Relaxed structures: Mg6N2PSb

The amount of O in Mg6N2PSb was varied, by putting it in place of one N atom in cells of 50 and 20 atoms. In each cell the atoms and the lattice relaxed.

O substituting for N in Mg6N2PSb (P4/mmm), 10% O, relaxed in PBEsol (VASP):
{"group": "P4", "cell": {"a": 9.502, "c": 8.499}, "sites": [["Mg", "1b", 0.5, 0.5, 0.5072], ["Mg", "1b", 0.5, 0.5, 0.9974], ["Mg", "2c", 0, 0.5, 0.2354], ["Mg", "2c", 0, 0.5, 0.7642], ["Mg", "4d", 0.0983, 0.2936, 0.0001], ["Mg", "4d", 0.0989, 0.3024, 0.4996], ["Mg", "4d", 0.1005, 0.8007, 0.242], ["Mg", "4d", 0.101, 0.8012, 0.7574], ["Mg", "4d", 0.2962, 0.3987, 0.236], ["Mg", "4d", 0.299, 0.4009, 0.7641], ["N", "1b", 0.5, 0.5, 0.7569], ["N", "4d", 0.0978, 0.3009, 0.7566], ["N", "4d", 0.098, 0.2997, 0.2434], ["O", "1b", 0.5, 0.5, 0.2389], ["P", "1a", 0, 0, 0.9994], ["P", "4d", 0.2059, 0.5992, 0.0034], ["Sb", "1a", 0, 0, 0.5003], ["Sb", "4d", 0.2036, 0.5995, 0.4976]]}

O substituting for N in Mg6N2PSb (P4/mmm), 25% O, relaxed in PBEsol (VASP):
20
Lattice="-4.2644 4.2644 0 -4.2644 -4.2644 0 4.2644 0 8.5102" pbc="T T T"
P -4.264 0 0.045
P 0 0 0.045
Mg -4.294 -2.132 2.025
O -2.132 -2.132 2.028
Mg -6.397 -0.029 2.025
Mg -2.132 0.029 2.025
Mg -4.235 2.132 2.025
N -2.132 2.132 2.075
Sb -4.264 0 4.222
Sb 0 0 4.222
Mg -2.132 -2.132 4.302
Mg -2.132 2.132 4.259
N -2.132 -2.132 6.438
N -2.132 2.132 6.44
Mg 0.001 -2.132 6.482
Mg -2.132 0.001 6.482
Mg 2.132 -0.001 6.482
Mg -0.001 2.132 6.482
Mg -2.132 2.132 8.489
Mg 2.132 2.132 8.509
